Relaxed structures: Zn4SSe3

One point defect at a time was put into Zn4SSe3: Se-on-S antisite; Se vacancy (site 1 of 2); Se vacancy (site 2 of 2). The perfect cell has 32 atoms. Its lattice was held, and the atoms relaxed.

Zn4SSe3 (I-42m), relaxed in r2SCAN (VASP):
{"group": "I-42m", "cell": {"a": 5.597, "c": 11.182}, "sites": [["S", "2a", 0, 0, 0], ["Se", "2b", 0, 0, 0.5], ["Se", "4d", 0, 0.5, 0.25], ["Zn", "8i", 0.2416, 0.2416, 0.1217]]}

A neutral Se-on-S antisite in Zn4SSe3 (I-42m), 32-atom cell, relaxed in r2SCAN (VASP):
{"group": "I-4m2", "cell": {"a": 7.915, "c": 22.364}, "sites": [["S", "2b", 0, 0, 0.5], ["S", "2c", 0, 0.5, 0.25], ["S", "2d", 0, 0.5, 0.75], ["Se", "2a", 0, 0, 0], ["Se", "4e", 0, 0, 0.2487], ["Se", "4f", 0, 0.5, 0.5002], ["Se", "16j", 0.2479, 0.2485, 0.6258], ["Zn", "8i", 0, 0.2409, 0.5607], ["Zn", "8i", 0, 0.2496, 0.0634], ["Zn", "8i", 0, 0.2566, 0.3099], ["Zn", "8i", 0, 0.2591, 0.8111]]}

A neutral Se-on-S antisite in Zn4SSe3 (I-42m), 32-atom cell, relaxed in PBEsol (VASP):
{"group": "I-4m2", "cell": {"a": 7.875, "c": 22.26}, "sites": [["S", "2b", 0, 0, 0.5], ["S", "2c", 0, 0.5, 0.25], ["S", "2d", 0, 0.5, 0.75], ["Se", "2a", 0, 0, 0], ["Se", "4e", 0, 0, 0.2484], ["Se", "4f", 0, 0.5, 0.5003], ["Se", "16j", 0.2478, 0.2482, 0.6258], ["Zn", "8i", 0, 0.2408, 0.5607], ["Zn", "8i", 0, 0.2498, 0.0635], ["Zn", "8i", 0, 0.2565, 0.3096], ["Zn", "8i", 0, 0.2597, 0.8112]]}

A neutral Se vacancy (site 1 of 2) in Zn4SSe3 (I-42m), 32-atom cell, relaxed in r2SCAN (VASP):
31
Lattice="5.5968 -5.5968 0 -5.5968 -5.5968 0 -5.5968 0 -11.182" pbc="T T T"
Se -8.398 -8.361 -11.166
Se -2.793 -8.389 -11.112
S -5.42 -11.093 -11.013
Zn -6.686 -7.137 -10.02
Zn -1.29 -6.892 -9.873
Zn -4.224 -4.217 -9.764
Zn -3.721 -9.979 -9.298
Se -5.562 -8.413 -8.357
Se -2.808 -5.616 -8.376
Se -5.68 -2.83 -8.393
Zn -7.582 -4.345 -7.436
Zn -1.492 -4.128 -6.984
Zn -4.238 -6.979 -6.876
Zn -4.45 -1.658 -6.728
Se -5.808 -5.491 -5.747
S -2.838 -8.396 -5.646
S -2.825 -2.782 -5.576
Se -0.026 -5.537 -5.546
Zn -4.283 -4.171 -4.295
Zn -1.511 -7.066 -4.246
Zn 1.485 -4.087 -4.184
Zn -1.444 -1.366 -4.239
Se -0.019 -8.366 -2.783
Se -2.852 -5.562 -2.844
Se -0.009 -2.736 -2.785
Se 2.837 -5.547 -2.728
Zn 1.396 -6.958 -1.351
Zn -1.414 -4.18 -1.391
Zn -1.244 -9.85 -1.25
Zn -4.268 -6.865 -1.325
S 0.014 -5.533 -0.028

A neutral Se vacancy (site 1 of 2) in Zn4SSe3 (I-42m), 32-atom cell, relaxed in PBEsol (VASP):
31
Lattice="5.5683 -5.5683 0 -5.5683 -5.5683 0 -5.5683 0 -11.13" pbc="T T T"
Se -2.781 -8.35 -11.052
Se -8.361 -8.322 -11.115
S -5.377 -11.029 -10.948
Zn -6.675 -7.085 -9.953
Zn -1.282 -6.851 -9.826
Zn -4.213 -4.197 -9.719
Zn -3.711 -9.946 -9.267
Se -5.523 -8.381 -8.323
Se -2.796 -5.589 -8.338
Se -5.665 -2.821 -8.348
Zn -7.543 -4.331 -7.394
Zn -1.482 -4.108 -6.951
Zn -4.215 -6.948 -6.845
Zn -4.408 -1.622 -6.721
Se -5.786 -5.46 -5.732
S -2.818 -8.361 -5.627
S -2.81 -2.766 -5.555
Se -0.024 -5.502 -5.514
Zn -4.264 -4.148 -4.287
Zn -1.499 -7.032 -4.232
Zn 1.487 -4.067 -4.157
Zn -1.438 -1.366 -4.225
Se -0.015 -8.322 -2.771
Se -2.841 -5.535 -2.839
Se -0.008 -2.723 -2.772
Se 2.833 -5.521 -2.706
Zn -1.409 -4.163 -1.385
Zn 1.382 -6.918 -1.334
Zn -4.249 -6.828 -1.318
Zn -1.225 -9.797 -1.236
S 0.006 -5.502 -0.026

A neutral Se vacancy (site 2 of 2) in Zn4SSe3 (I-42m), 32-atom cell, relaxed in r2SCAN (VASP):
{"group": "C2", "cell": {"a": 11.194, "b": 11.194, "c": 12.504, "beta": 116.59}, "sites": [["S", "4c", 0.2416, 0.5037, 0.4966], ["S", "4c", 0.2428, 0.2471, 0.9956], ["Se", "2a", 0, 0.4958, 0], ["Se", "2a", 0, 0.9982, 0], ["Se", "2b", 0, 0.2528, 0.5], ["Se", "4c", 0.1221, 0.499, 0.7462], ["Se", "4c", 0.124, 0.7456, 0.2469], ["Se", "4c", 0.1241, 0.9997, 0.7491], ["Se", "4c", 0.1517, 0.2399, 0.2657], ["Zn", "4c", 0.0535, 0.1315, 0.87], ["Zn", "4c", 0.0708, 0.3739, 0.3711], ["Zn", "4c", 0.0755, 0.6241, 0.8817], ["Zn", "4c", 0.0883, 0.9051, 0.3561], ["Zn", "4c", 0.119, 0.635, 0.5781], ["Zn", "4c", 0.1855, 0.1213, 0.617], ["Zn", "4c", 0.1896, 0.3649, 0.1246], ["Zn", "4c", 0.1941, 0.8713, 0.1218]]}

A neutral Se vacancy (site 2 of 2) in Zn4SSe3 (I-42m), 32-atom cell, relaxed in PBEsol (VASP):
{"group": "C2", "cell": {"a": 11.137, "b": 11.137, "c": 12.445, "beta": 116.58}, "sites": [["S", "4c", 0.2406, 0.5046, 0.4966], ["S", "4c", 0.242, 0.2471, 0.995], ["Se", "2a", 0, 0.4959, 0], ["Se", "2a", 0, 0.998, 0], ["Se", "2b", 0, 0.2533, 0.5], ["Se", "4c", 0.1226, 0.5, 0.7455], ["Se", "4c", 0.1237, 0.7451, 0.2465], ["Se", "4c", 0.1246, 0.9993, 0.7491], ["Se", "4c", 0.1527, 0.2392, 0.2665], ["Zn", "4c", 0.0532, 0.1309, 0.8695], ["Zn", "4c", 0.0706, 0.3743, 0.3707], ["Zn", "4c", 0.0765, 0.6243, 0.8822], ["Zn", "4c", 0.0886, 0.9044, 0.357], ["Zn", "4c", 0.1199, 0.636, 0.5778], ["Zn", "4c", 0.1857, 0.1211, 0.617], ["Zn", "4c", 0.1893, 0.3645, 0.1243], ["Zn", "4c", 0.1943, 0.8713, 0.1221]]}
